Relaxed structures from a DFT study of interstitial P in BeO (P63mc)

They can include metastable forms and reference structures, such as a clean host or a free molecule. Learned potentials proposed many of the starting structures, and made any amorphous part.

A periodic cell (Be52O52P, atomic moments summing to 0.6 μB), relaxed in HSE06:
105
Lattice="6.7271 6.991 0 -2.6908 9.3213 0 4.0363 2.3303 8.741" pbc="T T T"
Be -1.346 8.549 0
Be 5.381 10.867 0.011
Be 4.041 13.198 0.01
O 5.353 6.095 1.476
O 3.928 8.572 1.476
O 6.844 8.596 1.528
O 1.386 3.91 1.622
O 0.009 6.211 1.637
O 2.702 6.218 1.614
Be 5.283 7.702 1.593
O 1.324 8.549 1.637
O -1.365 8.55 1.65
O 0.045 10.868 1.637
O 2.72 10.874 1.644
O 1.361 13.178 1.634
O 5.395 10.856 1.659
O 4.049 13.204 1.655
Be 4.032 5.402 2.142
Be 2.663 7.774 2.142
Be 2.714 3.101 2.163
Be 1.366 5.455 2.163
Be -0.015 7.764 2.167
Be -1.285 10.102 2.168
Be 1.379 10.097 2.176
Be 4.053 10.061 2.171
Be 6.783 10.137 2.158
Be 2.711 12.419 2.177
Be 5.394 12.424 2.175
Be 4.008 14.768 2.171
P 5.734 7.965 3.418
O 2.728 3.097 3.826
O 4.012 5.339 3.801
O 1.389 5.497 3.82
O -0.034 7.762 3.816
O 2.595 7.797 3.797
O 1.419 10.102 3.831
O 6.873 10.27 3.831
O 2.72 12.418 3.832
O 5.398 12.424 3.823
O 5.599 17.099 3.837
O 4.057 10.067 3.854
O 4.005 14.752 3.852
Be 1.286 8.544 4.347
Be 6.741 13.211 4.35
Be 4.044 3.835 4.357
Be 1.443 3.986 4.367
Be 2.725 6.25 4.352
Be 7.132 8.771 4.433
Be 0.128 10.882 4.375
Be 2.732 10.888 4.37
Be 5.431 10.872 4.364
Be 4.071 13.181 4.367
Be 5.38 15.547 4.366
Be 5.296 5.939 4.557
O 4.823 7.448 4.606
Be 3.754 8.606 4.564
O 4.035 3.862 6.022
O 2.722 6.238 6.013
O 1.316 8.542 6.005
O 9.441 8.546 6.029
O 6.778 8.566 5.999
O 2.693 10.902 6.012
O 5.395 10.869 6.01
O 8.109 10.893 6.024
O 4.076 13.169 6.014
O 6.743 13.205 6
O 5.381 15.52 6.01
O 5.419 6.028 6.167
O 3.891 8.659 6.179
Be 5.338 7.739 6.394
Be 8.077 7.743 6.537
Be 1.369 10.09 6.535
Be 6.73 10.103 6.536
Be 2.711 12.43 6.539
Be 5.414 12.413 6.544
Be 8.096 12.455 6.527
Be 6.724 14.755 6.544
Be 2.705 3.099 6.55
Be 4.024 5.404 6.599
Be 2.642 7.778 6.617
Be 4.022 10.158 6.612
Be 4.083 14.695 6.605
O 4.024 5.443 8.211
O 6.759 5.408 8.231
O 8.055 7.734 8.154
O 2.675 7.753 8.243
O 5.378 7.764 8.157
O 4.038 10.128 8.24
O 6.704 10.087 8.153
O 9.422 10.087 8.227
O 2.722 12.422 8.175
O 5.41 12.424 8.195
O 8.079 12.451 8.161
O 6.737 14.756 8.197
O 8.102 17.067 8.166
Be 9.416 8.454 8.625
Be 8.005 10.908 8.625
Be 4.103 3.907 8.676
Be 5.401 6.226 8.704
Be 4.047 8.541 8.714
Be 6.712 8.53 8.687
Be 5.381 10.88 8.738
Be 4.067 13.191 8.74
Be 6.742 13.21 8.732
Be 5.392 15.515 8.736

A periodic cell (Be52O52P, charge -1), relaxed in HSE06:
105
Lattice="6.7271 6.991 0 -2.6908 9.3213 0 4.0363 2.3303 8.741" pbc="T T T"
Be 1.265 4.079 0.069
Be 5.506 11.074 0.067
O 0.023 5.143 0.568
O 4.059 3.895 1.648
O 2.829 6.195 1.635
O 5.45 6.242 1.644
O 1.421 8.65 1.617
O -1.36 8.672 1.613
O 0.043 10.885 1.637
O 2.706 10.908 1.647
O 3.96 13.21 1.634
O 4.046 8.531 1.653
O 6.739 8.613 1.653
O 1.476 3.817 1.753
P 0.024 6.14 1.838
O 5.285 10.813 1.756
Be 0.022 8.053 2.12
Be 2.76 3.075 2.205
Be 4.137 5.446 2.164
Be 2.707 7.742 2.157
Be 5.414 7.797 2.166
Be 4.004 10.055 2.2
Be -1.341 10.181 2.157
Be 1.391 10.153 2.16
Be 6.743 10.167 2.22
Be 2.67 12.448 2.175
Be 4.093 14.762 2.161
Be 1.666 5.306 2.402
Be 5.108 12.305 2.411
O 4.098 5.438 3.82
O 0.014 7.784 3.797
O 2.712 7.756 3.82
O 5.416 7.785 3.82
O 8.112 7.785 3.805
O 1.371 10.115 3.807
O 2.7 12.439 3.842
O 4.077 14.759 3.817
O 2.745 3.092 3.867
O 4.026 10.079 3.864
O 6.755 10.132 3.861
O 1.487 5.384 4.003
O 5.288 12.384 4.018
Be 5.43 6.217 4.335
Be 4.052 8.541 4.348
Be 1.352 8.557 4.31
Be 6.782 8.575 4.323
Be 6.756 13.165 4.345
Be 1.402 3.857 4.438
Be 4.065 3.892 4.383
Be 2.773 6.212 4.408
Be 5.386 10.846 4.422
Be 0.038 10.878 4.369
Be 2.701 10.888 4.367
Be 4.014 13.229 4.441
Be 5.404 15.545 4.352
O 1.309 8.595 5.915
O 6.823 8.592 5.926
O 4.064 3.907 6.021
O 2.743 6.229 6.009
O 5.419 6.221 5.958
O 4.061 8.561 6.002
O 9.457 8.571 6.012
O 2.708 10.905 6.008
O 5.42 10.874 6.048
O 6.758 13.226 6.013
O 5.391 15.56 5.999
O 8.113 10.883 6.068
O 4.039 13.243 6.064
Be 2.617 7.784 6.414
Be 5.512 7.779 6.402
Be 8.12 7.791 6.537
Be 1.364 10.118 6.534
Be 4.058 10.148 6.508
Be 6.729 14.78 6.53
Be 2.73 3.13 6.576
Be 4.076 5.467 6.562
Be 6.775 10.109 6.565
Be 2.706 12.461 6.573
Be 5.41 12.456 6.551
Be 8.118 12.459 6.582
Be 4.045 14.799 6.587
O 5.643 7.849 7.929
O 2.476 7.855 7.936
O 4.061 10.122 8.138
O 4.067 5.45 8.173
O 6.734 5.483 8.213
O 8.158 7.8 8.185
Be 4.061 8.484 8.166
O 6.782 10.139 8.207
O 9.457 10.133 8.216
O 2.715 12.458 8.202
O 5.403 12.455 8.189
O 8.102 12.472 8.217
O 6.692 14.786 8.178
O 8.092 17.134 8.185
Be 4.066 3.944 8.737
Be 6.815 8.576 8.692
Be 9.466 8.584 8.735
Be 2.713 10.9 8.713
Be 5.42 10.897 8.71
Be 8.115 10.936 8.74
Be 6.759 13.234 8.722
Be 4.057 13.26 8.723
Be 5.376 15.561 8.726
Be 8.032 15.571 8.688

A periodic cell (Be52O52P, charge -2, atomic moments summing to 0.7 μB), relaxed in HSE06:
105
Lattice="6.7271 6.991 0 -2.6908 9.3213 0 4.0363 2.3303 8.741" pbc="T T T"
Be 1.28 3.993 0.03
Be 5.423 6.244 0.003
Be 5.485 11.002 0.026
O 0.023 4.743 0.496
O 2.854 6.205 1.647
O 1.408 8.643 1.638
O 6.735 8.622 1.635
O -1.349 8.672 1.642
O 0.046 10.876 1.642
O 2.686 10.906 1.647
O 3.948 13.227 1.648
O 4.076 3.895 1.656
P 0.029 6.197 1.684
O 5.457 6.25 1.652
O 4.032 8.528 1.652
O 1.543 3.792 1.796
O 5.216 10.794 1.798
Be 2.793 3.063 2.23
Be 4.144 5.45 2.174
Be 2.694 7.742 2.164
Be 5.412 7.813 2.161
Be 3.967 10.047 2.224
Be 1.383 10.145 2.166
Be -1.349 10.192 2.159
Be 6.741 10.226 2.163
Be 2.683 12.447 2.178
Be 4.102 14.773 2.171
Be 1.636 5.313 2.323
Be 0.019 8.055 2.253
Be 5.15 12.317 2.329
O 4.096 5.445 3.828
O 2.705 7.771 3.825
O 5.414 7.798 3.814
O 8.1 7.812 3.816
O 1.37 10.132 3.82
O 6.754 10.147 3.844
O 2.715 12.443 3.837
O 4.077 14.78 3.831
O 2.756 3.093 3.881
O 0.01 7.871 3.893
O 4.011 10.087 3.877
O 1.464 5.414 3.952
O 5.316 12.419 3.961
Be 5.426 6.235 4.342
Be 6.769 8.602 4.324
Be 6.755 13.218 4.28
Be 1.395 3.88 4.402
Be 4.075 3.887 4.373
Be 2.753 6.226 4.393
Be 4.05 8.549 4.354
Be 1.365 8.588 4.355
Be 0.033 10.886 4.383
Be 2.7 10.897 4.375
Be 5.391 10.873 4.385
Be 4.034 13.238 4.418
Be 5.39 15.585 4.389
O 6.81 8.603 5.934
O 4.068 3.873 5.983
O 2.735 6.239 6
O 5.418 6.234 5.963
O 1.329 8.607 5.952
O 4.066 8.565 5.978
O 9.448 8.564 6.022
O 2.703 10.906 6.001
O 5.427 10.893 6.015
O 8.115 10.895 6.046
O 6.758 13.24 6.001
O 5.382 15.575 6.027
O 4.045 13.243 6.05
Be 5.479 7.805 6.443
Be 4.072 5.43 6.518
Be 2.657 7.806 6.46
Be 4.066 10.141 6.505
Be 5.418 12.46 6.542
Be 6.738 14.787 6.536
Be 2.725 3.128 6.564
Be 8.104 7.801 6.557
Be 1.37 10.124 6.557
Be 6.768 10.124 6.556
Be 2.712 12.448 6.569
Be 8.112 12.469 6.562
Be 4.039 14.8 6.584
O 2.493 7.889 7.979
O 5.633 7.884 7.967
O 4.071 5.277 8.057
O 4.071 10.182 8.084
O 6.742 5.468 8.211
O 8.147 7.795 8.199
O 9.434 10.101 8.208
O 6.779 10.154 8.202
O 2.73 12.427 8.2
O 5.412 12.462 8.186
O 8.097 12.468 8.205
O 6.7 14.79 8.185
O 8.092 17.144 8.201
Be 4.069 8.457 8.417
Be 4.067 3.881 8.713
Be 6.798 8.59 8.714
Be 2.748 10.877 8.725
Be 5.397 10.889 8.714
Be 8.107 10.93 8.739
Be 4.059 13.241 8.725
Be 6.757 13.237 8.724
Be 5.38 15.56 8.736
Be 8.051 15.583 8.711

A periodic cell (Be52O52P, charge -3), relaxed in HSE06:
105
Lattice="6.7271 6.991 0 -2.6908 9.3213 0 4.0363 2.3303 8.741" pbc="T T T"
Be -1.228 8.487 0.026
Be 4.063 8.58 0
Be 1.401 13.246 0.013
Be 4.026 13.293 0.002
Be 5.129 11.072 0.196
O -0.132 4.006 0.349
O 2.839 6.244 1.645
O 5.448 6.307 1.647
O 6.732 8.681 1.568
O 4.096 3.937 1.667
P 0.022 6.289 1.706
O 4.022 8.575 1.654
O -1.362 8.714 1.688
O 1.419 8.689 1.664
O 0.033 10.902 1.651
O 2.632 10.944 1.653
O 3.939 13.297 1.66
O 1.585 3.869 1.751
Be 6.721 10.383 1.816
O 5.047 10.939 1.855
Be 5.419 7.886 2.141
Be 1.317 0.925 2.157
Be 2.787 3.099 2.207
Be 4.136 5.493 2.167
Be 2.685 7.774 2.178
Be 1.358 10.178 2.193
Be 2.689 12.479 2.185
Be 4.096 14.829 2.181
Be 1.615 5.342 2.282
Be 0.02 8.105 2.282
Be 3.891 10.084 2.279
Be 5.143 12.411 2.357
O 2.727 3.096 3.84
O 4.101 5.474 3.812
O 2.704 7.786 3.846
O 5.409 7.848 3.79
O 8.073 7.848 3.829
O 2.72 12.457 3.825
O 4.083 14.803 3.824
O 1.483 5.428 3.943
O 0.019 7.931 3.924
O 3.984 10.097 3.911
O 1.363 10.155 3.851
O 6.732 10.184 3.864
O 5.301 12.45 3.979
Be 6.76 13.242 4.074
Be 4.054 3.879 4.304
Be 5.445 6.284 4.295
Be 6.747 8.657 4.331
Be 1.36 3.892 4.376
Be 2.756 6.238 4.404
Be 1.376 8.61 4.398
Be 4.045 8.568 4.386
Be 0.014 10.906 4.384
Be 2.694 10.925 4.422
Be 5.391 10.892 4.391
Be 4.024 13.261 4.433
Be 5.386 15.616 4.402
O 4.013 3.815 5.86
O 5.463 6.287 5.874
O 2.767 6.23 6.036
O 1.368 8.604 6.007
O 4.06 8.564 6.012
O 6.776 8.603 5.984
O 9.432 8.558 6.028
O 2.7 10.926 6.033
O 5.415 10.904 6.028
O 8.097 10.9 6.047
O 6.772 13.251 6.034
O 5.394 15.585 6.036
O 4.042 13.256 6.052
Be 4.158 5.383 6.371
Be 2.712 3.135 6.526
Be 2.691 7.797 6.53
Be 5.444 7.796 6.474
Be 5.43 12.469 6.535
Be 8.107 12.474 6.549
Be 6.75 14.783 6.541
Be 8.093 7.804 6.566
Be 1.384 10.145 6.575
Be 4.063 10.148 6.586
Be 6.748 10.134 6.561
Be 2.688 12.53 6.633
Be 4.04 14.794 6.593
O 4.675 4.956 7.691
O 5.544 7.706 8.043
O 2.521 7.838 8.09
O 4.107 10.206 8.131
O 6.898 5.436 8.222
O 8.136 7.814 8.21
O 6.767 10.112 8.213
O 9.462 10.142 8.181
O 5.438 12.453 8.19
O 8.071 12.454 8.226
O 6.751 14.804 8.205
O 8.095 17.144 8.217
O 2.803 12.299 8.261
Be 4.172 3.851 8.641
Be 5.374 6.092 8.605
Be 4.048 7.867 8.671
Be 6.74 8.544 8.728
Be 9.466 8.608 8.739
Be 5.387 10.878 8.726
Be 4.094 13.201 8.727
Be 6.714 13.245 8.732

A periodic cell (Be52O52P, charge -2, atomic moments summing to 0.8 μB), relaxed in HSE06:
105
Lattice="6.7271 6.991 0 -2.6908 9.3213 0 4.0363 2.3303 8.741" pbc="T T T"
Be 1.362 13.234 0.007
Be 5.254 11.125 0.231
O -0.029 4.252 0.667
P 0.042 6.086 1.622
O 2.858 6.236 1.64
O 5.448 6.297 1.639
O 1.381 8.605 1.638
O 4.019 8.566 1.647
O -1.342 8.652 1.645
O 6.744 8.663 1.587
O 0.027 10.874 1.639
O 2.586 10.902 1.645
O 3.937 13.293 1.647
O 1.427 13.235 1.655
O 1.673 3.847 1.913
O 4.964 10.952 1.857
Be 0.113 3.354 1.989
Be 5.418 7.874 2.141
Be -1.361 10.209 2.149
Be 4.147 5.468 2.165
Be 2.705 7.753 2.164
Be 1.327 10.121 2.174
Be 2.694 12.449 2.172
Be 4.076 14.814 2.168
Be 2.856 3.057 2.255
Be 1.682 5.328 2.338
Be 0.005 7.999 2.255
Be 3.86 10.067 2.264
Be 5.099 12.4 2.373
O 4.1 5.454 3.818
O 2.707 7.773 3.827
O 5.411 7.826 3.793
O 8.086 7.817 3.813
O 1.357 10.11 3.832
O 6.743 10.174 3.826
O 2.733 12.437 3.825
O 4.079 14.792 3.818
O 2.779 3.066 3.902
O 0.016 7.847 3.881
O 3.985 10.08 3.905
O 1.461 5.446 3.967
O 5.33 12.459 3.98
Be 4.083 3.873 4.347
Be 5.439 6.262 4.308
Be 6.758 8.635 4.31
Be 6.765 13.219 4.331
Be 1.392 3.884 4.361
Be 2.759 6.233 4.401
Be 1.371 8.572 4.37
Be 4.045 8.552 4.359
Be 0.025 10.876 4.391
Be 2.687 10.897 4.386
Be 5.391 10.885 4.355
Be 4.031 13.252 4.425
Be 5.392 15.588 4.38
O 4.065 3.836 5.926
O 5.455 6.261 5.907
O 2.755 6.238 6.013
O 9.441 8.547 6.029
O 1.355 8.583 5.985
O 4.059 8.562 5.986
O 6.79 8.601 5.953
O 2.698 10.902 6.007
O 5.418 10.899 6.008
O 8.112 10.898 6.041
O 4.042 13.247 6.05
O 6.769 13.239 6.027
O 5.401 15.571 6.019
Be 4.126 5.404 6.426
Be 5.458 7.798 6.438
Be 2.725 3.129 6.537
Be 2.685 7.782 6.506
Be 4.064 10.147 6.487
Be 6.765 10.131 6.543
Be 5.416 12.458 6.538
Be 6.748 14.786 6.549
Be 8.096 7.798 6.553
Be 1.369 10.121 6.557
Be 2.706 12.456 6.572
Be 8.137 12.465 6.57
Be 4.051 14.799 6.577
O 4.359 5.163 7.867
O 5.506 7.819 8.004
O 2.579 7.881 8.068
O 4.076 10.165 8.085
O 6.802 5.47 8.207
O 8.121 7.8 8.197
O 6.764 10.134 8.198
O 9.444 10.123 8.187
O 2.766 12.371 8.202
O 5.417 12.45 8.182
O 8.115 12.483 8.229
O 6.736 14.792 8.195
O 8.089 17.143 8.199
Be 4.069 8.567 8.413
Be 5.274 6.251 8.598
Be 4.113 3.892 8.663
Be 6.755 8.559 8.718
Be 9.449 8.597 8.732
Be 2.749 10.873 8.729
Be 5.401 10.891 8.71
Be 8.111 10.929 8.738
Be 4.062 13.241 8.722
Be 6.731 13.234 8.736
Be 8.06 15.61 8.727

A periodic cell (Be52O52P, charge +5), relaxed in DD-RSH-CAM:
105
Lattice="6.7271 6.991 0 -2.6908 9.3213 0 4.0363 2.3303 8.741" pbc="T T T"
Be 2.7 10.7 0.02
Be 4.156 13.26 0.013
O 4.031 3.871 1.486
O 1.355 3.887 1.622
O -0.027 6.219 1.594
O 2.689 6.182 1.624
O 5.423 6.231 1.596
O -1.347 8.526 1.622
O 1.351 8.527 1.619
O 4.043 8.522 1.619
O 6.737 8.548 1.619
O -0.003 10.815 1.596
O 2.696 10.85 1.616
O 5.382 10.862 1.618
O 4.037 13.189 1.617
Be 1.248 5.485 2.021
Be 2.548 2.928 2.093
Be 4.113 5.632 2.095
Be 0 7.771 2.146
Be 2.69 7.808 2.165
Be 5.399 7.805 2.157
Be -1.379 10.052 2.152
Be 1.361 10.055 2.17
Be 4.059 10.062 2.168
Be 6.678 10.074 2.165
Be 2.839 12.32 2.201
Be 5.392 12.401 2.156
Be 4.067 14.741 2.167
Be 2.659 4.669 3.364
O 2.699 3.183 3.724
O 3.967 5.375 3.725
O 1.403 5.393 3.791
O 0.01 7.747 3.805
O 5.374 7.74 3.8
O 2.692 7.789 3.811
O 8.076 7.766 3.805
O 1.341 10.1 3.801
O 4.038 10.083 3.807
O 6.7 10.069 3.81
O 2.725 12.396 3.79
O 5.403 12.409 3.8
O 4.027 14.741 3.808
Be 5.44 6.245 4.343
Be 6.7 8.522 4.329
Be 1.347 8.56 4.329
Be 0.011 10.791 4.343
Be 4.074 13.174 4.334
Be 6.679 13.211 4.338
Be 5.389 15.52 4.276
Be 4.192 3.782 4.434
Be 4.048 8.558 4.355
Be 2.711 10.826 4.357
Be 5.351 10.856 4.354
Be 2.664 6.392 4.47
Be 7.894 10.793 4.47
O 4.05 3.866 5.986
O 2.694 6.215 6.012
O 5.378 6.194 5.966
O 1.34 8.541 5.983
O 4.036 8.531 5.995
O 6.722 8.523 5.986
O 9.414 8.539 5.964
O 2.692 10.864 5.987
O 5.386 10.86 5.992
O 8.061 10.855 6.013
O 4.049 13.19 5.982
O 6.736 13.195 5.972
O 5.383 15.523 5.954
Be 8.067 7.771 6.318
Be 4.028 14.731 6.319
Be 6.745 14.743 6.33
Be 2.694 3.096 6.531
Be 4.038 5.424 6.532
Be 2.695 7.783 6.544
Be 5.365 7.765 6.505
Be 1.365 10.093 6.508
Be 4.04 10.088 6.521
Be 6.702 10.076 6.545
Be 2.71 12.396 6.535
Be 5.39 12.395 6.51
Be 8.07 12.418 6.545
O 4.047 5.433 8.175
O 6.817 5.481 8.202
O 8.072 7.647 8.202
O 2.67 7.761 8.182
O 5.373 7.755 8.188
O 4.038 10.088 8.177
O 6.735 10.062 8.19
O 9.434 10.084 8.169
O 2.701 12.42 8.178
O 5.393 12.399 8.18
O 8.065 12.412 8.181
O 6.628 14.803 8.198
O 8.085 17.079 8.178
Be 4.051 3.89 8.714
Be 5.259 6.265 8.725
Be 4.005 8.559 8.68
Be 6.619 8.594 8.724
Be 9.577 8.627 8.735
Be 5.379 10.834 8.711
Be 8.088 10.847 8.718
Be 2.716 10.861 8.709
Be 4.04 13.017 8.733
Be 9.4 13.193 8.718
P 5.381 15.523 8.684

A periodic cell (Be52O52P, charge +4, atomic moments summing to 0.8 μB), relaxed in DD-RSH-CAM:
105
Lattice="6.7271 6.991 0 -2.6908 9.3213 0 4.0363 2.3303 8.741" pbc="T T T"
O 1.317 3.873 1.611
O -0.035 6.216 1.595
O 2.676 6.224 1.611
O 5.399 6.227 1.593
O -1.355 8.528 1.617
O 1.344 8.543 1.612
O 4.03 8.544 1.617
O 6.723 8.542 1.617
O -0.01 10.834 1.591
O 2.665 10.898 1.603
O 5.366 10.866 1.612
O 3.984 13.196 1.601
O 3.84 3.983 1.937
Be 1.256 5.475 2.043
Be 2.572 2.962 2.099
Be 4.09 5.594 2.099
Be -0.003 7.772 2.137
Be -1.379 10.063 2.147
Be 5.361 12.403 2.143
Be 2.683 7.803 2.157
Be 5.381 7.801 2.154
Be 1.348 10.077 2.16
Be 4.037 10.092 2.16
Be 6.677 10.079 2.159
Be 2.709 12.4 2.228
Be 4.043 14.745 2.155
Be 2.785 4.593 3.279
O 1.459 5.358 3.742
O 2.653 3.141 3.839
O 3.976 5.434 3.839
O 0.015 7.74 3.788
O 5.373 7.746 3.799
O 2.693 7.783 3.806
O 8.074 7.763 3.795
O 1.343 10.105 3.795
O 4.031 10.088 3.803
O 6.701 10.073 3.811
O 2.722 12.399 3.841
O 5.401 12.41 3.784
O 4.023 14.738 3.798
Be 5.414 6.235 4.345
Be 6.704 8.523 4.322
Be 1.356 8.558 4.314
Be 4.044 8.555 4.346
Be 0.006 10.818 4.341
Be 5.359 10.855 4.345
Be 4.075 13.177 4.334
Be 6.698 13.197 4.308
Be 5.387 15.518 4.264
Be 2.709 10.831 4.363
Be 4.19 3.783 4.501
Be 2.695 6.351 4.451
Be 7.945 10.785 4.453
O 6.75 13.174 5.931
O 5.387 15.519 5.922
O 4.056 3.862 6.038
O 2.693 6.214 6.018
O 5.389 6.196 5.979
O 1.359 8.545 5.954
O 4.044 8.53 5.992
O 6.728 8.521 5.98
O 9.418 8.531 5.973
O 2.697 10.861 5.998
O 5.387 10.856 5.987
O 8.062 10.854 6.019
O 4.056 13.188 5.982
Be 8.073 7.758 6.329
Be 4.042 14.734 6.335
Be 6.763 14.731 6.311
Be 2.688 3.086 6.545
Be 4.043 5.431 6.544
Be 2.699 7.778 6.53
Be 5.375 7.761 6.508
Be 1.364 10.087 6.505
Be 4.045 10.084 6.522
Be 6.71 10.075 6.538
Be 5.401 12.394 6.496
Be 8.076 12.413 6.533
Be 2.721 12.394 6.554
O 6.719 14.748 8
O 4.046 5.432 8.181
O 6.842 5.472 8.164
O 8.084 7.631 8.162
O 2.684 7.762 8.178
O 5.381 7.754 8.188
O 4.043 10.087 8.179
O 6.735 10.063 8.182
O 9.429 10.072 8.18
O 2.712 12.423 8.19
O 5.4 12.399 8.168
O 8.069 12.405 8.177
O 8.089 17.077 8.175
P 5.481 15.466 8.644
Be 4.048 3.884 8.717
Be 5.268 6.262 8.732
Be 4.013 8.554 8.685
Be 6.629 8.59 8.728
Be 9.542 8.595 8.725
Be 5.382 10.841 8.707
Be 8.084 10.847 8.719
Be 2.716 10.861 8.71
Be 4.054 13.06 8.721
Be 6.744 13.051 8.737
Be 9.4 13.192 8.715
Be 8.184 15.576 8.729

A periodic cell (Be52O52P, charge +3), relaxed in DD-RSH-CAM:
105
Lattice="6.7271 6.991 0 -2.6908 9.3213 0 4.0363 2.3303 8.741" pbc="T T T"
O 1.324 3.861 1.587
O -0.018 6.206 1.596
O 2.688 6.223 1.588
O 5.377 6.21 1.587
O -1.356 8.528 1.61
O 1.343 8.548 1.605
O 4.027 8.548 1.609
O 6.718 8.537 1.609
O -0.004 10.861 1.584
O 2.659 10.91 1.599
O 5.366 10.868 1.605
O 3.975 13.197 1.599
Be 1.294 5.452 2.042
Be 2.594 3 2.109
Be 4.068 5.554 2.108
Be 0 7.766 2.129
Be 2.685 7.797 2.143
Be 5.374 7.791 2.145
Be -1.373 10.072 2.137
Be 1.347 10.092 2.15
Be 4.025 10.105 2.15
Be 6.684 10.081 2.144
Be 5.354 12.407 2.135
Be 4.031 14.741 2.146
Be 2.627 12.448 2.229
O 3.8 4.006 2.261
Be 2.853 4.551 3.394
O 1.476 5.349 3.744
O 0.02 7.737 3.771
O 5.374 7.748 3.791
O 2.689 7.788 3.797
O 8.07 7.759 3.78
O 1.339 10.114 3.789
O 4.032 10.085 3.796
O 6.695 10.075 3.802
O 5.409 12.407 3.774
O 4.015 14.737 3.787
O 2.75 12.385 3.87
O 2.598 3.106 3.958
O 3.979 5.493 3.96
Be 6.705 8.522 4.312
Be 1.355 8.566 4.299
Be 4.045 8.552 4.334
Be 5.358 10.854 4.333
Be 4.085 13.177 4.332
Be 6.716 13.187 4.29
Be 5.381 15.517 4.255
Be 5.402 6.236 4.36
Be -0.007 10.826 4.356
Be 2.713 10.83 4.36
Be 4.228 3.767 4.535
Be 2.7 6.363 4.47
Be 7.938 10.773 4.472
O 1.368 8.55 5.934
O 6.751 13.164 5.909
O 5.389 15.516 5.885
O 2.678 6.225 6.043
O 5.393 6.205 5.987
O 4.043 8.529 5.984
O 6.725 8.529 5.963
O 9.423 8.522 5.982
O 2.699 10.857 6
O 5.381 10.855 5.98
O 8.049 10.861 6.043
O 4.061 13.183 5.973
O 4.064 3.857 6.065
Be 6.764 14.731 6.289
Be 8.07 7.749 6.36
Be 4.05 14.737 6.366
Be 2.683 3.08 6.545
Be 4.044 5.438 6.545
Be 2.694 7.785 6.533
Be 5.38 7.762 6.501
Be 1.36 10.084 6.502
Be 4.043 10.081 6.518
Be 6.705 10.075 6.537
Be 5.402 12.397 6.486
Be 8.067 12.418 6.541
Be 2.732 12.392 6.559
O 6.734 14.739 7.917
O 6.833 5.455 8.061
O 8.087 7.648 8.056
O 4.048 5.432 8.18
O 2.685 7.769 8.18
O 5.382 7.755 8.175
O 4.043 10.085 8.175
O 6.728 10.063 8.177
O 9.423 10.071 8.182
O 2.714 12.42 8.19
O 5.402 12.403 8.158
O 8.066 12.411 8.183
O 8.085 17.074 8.172
P 5.508 15.451 8.639
Be 4.044 3.879 8.71
Be 5.307 6.244 8.699
Be 4.023 8.55 8.689
Be 6.658 8.569 8.699
Be 9.506 8.573 8.702
Be 5.381 10.847 8.704
Be 2.712 10.859 8.708
Be 8.076 10.851 8.713
Be 4.057 13.097 8.699
Be 6.739 13.087 8.722
Be 9.406 13.196 8.71
Be 8.16 15.566 8.719

A periodic cell (Be52O52P, charge +2, atomic moments summing to 0.7 μB), relaxed in DD-RSH-CAM:
105
Lattice="6.7271 6.991 0 -2.6908 9.3213 0 4.0363 2.3303 8.741" pbc="T T T"
Be 1.357 3.892 0.013
Be -0.003 6.211 0.006
Be 1.309 8.549 0.009
Be 0.014 10.864 0.005
Be 5.392 10.883 0.014
Be 1.322 13.158 0.004
Be 4.757 7.372 1.199
O 5.257 5.839 1.41
O 3.806 8.599 1.511
O 2.718 6.234 1.628
O -1.354 8.538 1.646
O 2.702 10.885 1.65
O 4.061 13.155 1.65
O 1.39 3.95 1.669
O 0.007 6.209 1.658
O 1.289 8.541 1.664
O 0.063 10.861 1.666
O 5.405 10.856 1.673
O 1.306 13.116 1.663
O 6.971 8.746 1.794
Be 4.02 14.684 2.147
Be 2.695 3.085 2.208
Be 3.981 5.301 2.166
Be 1.369 5.481 2.19
Be -0.012 7.743 2.19
Be 2.6 7.789 2.189
Be -1.114 10.041 2.25
Be 1.39 10.096 2.191
Be 4.02 10.116 2.17
Be 2.691 12.408 2.188
Be 5.39 12.425 2.196
Be 6.802 10.298 2.261
P 6.035 7.734 2.568
O 4.071 5.443 3.836
O 1.386 5.475 3.845
O 0.003 7.773 3.837
O 2.729 7.795 3.833
O 1.373 10.103 3.848
O 4.051 10.119 3.828
O 2.7 12.434 3.848
O 5.397 12.436 3.843
O 4.029 14.748 3.84
O 2.705 3.114 3.871
O 8.13 7.793 3.893
O 6.792 10.18 3.895
O 5.523 7.989 4.011
Be 4.049 3.865 4.386
Be 1.398 3.952 4.408
Be 2.719 6.245 4.375
Be 1.348 8.547 4.374
Be 3.971 8.645 4.43
Be 0.07 10.889 4.411
Be 2.707 10.893 4.373
Be 5.394 10.91 4.397
Be 4.055 13.179 4.38
Be 6.741 13.218 4.376
Be 5.4 15.515 4.396
Be 5.4 6.026 4.483
Be 6.913 8.711 4.563
O 2.716 6.225 6.017
O 5.388 6.205 6.045
O 1.356 8.536 6.009
O 4.041 8.559 6.034
O 2.709 10.88 6.017
O 5.385 10.886 6.027
O 4.038 13.203 6.029
O 6.733 13.211 6.017
O 5.382 15.519 6.016
O 4.032 3.88 6.066
O 9.44 8.549 6.067
O 6.766 8.581 6.096
O 8.1 10.894 6.073
Be 2.689 3.1 6.524
Be 1.391 10.074 6.532
Be 8.084 12.473 6.543
Be 4.028 5.444 6.578
Be 8.074 7.733 6.555
Be 2.699 7.768 6.566
Be 5.381 7.779 6.571
Be 4.046 10.113 6.574
Be 6.717 10.133 6.58
Be 2.707 12.419 6.559
Be 5.39 12.435 6.561
Be 4.052 14.74 6.583
Be 6.735 14.755 6.553
O 8.018 7.706 8.147
O 4.035 5.424 8.227
O 6.71 5.413 8.219
O 2.706 7.751 8.212
O 5.369 7.758 8.203
O 4.031 10.097 8.213
O 6.684 10.101 8.187
O 2.679 12.42 8.226
O 5.383 12.428 8.212
O 8.069 12.486 8.182
O 6.723 14.763 8.207
O 8.12 17.034 8.162
O 9.377 10.065 8.421
Be 9.424 8.273 8.594
Be 7.901 11.011 8.645
Be 4.076 3.906 8.67
Be 6.696 8.527 8.699
Be 2.698 10.857 8.732
Be 6.711 13.234 8.74
Be 8.095 15.489 8.738
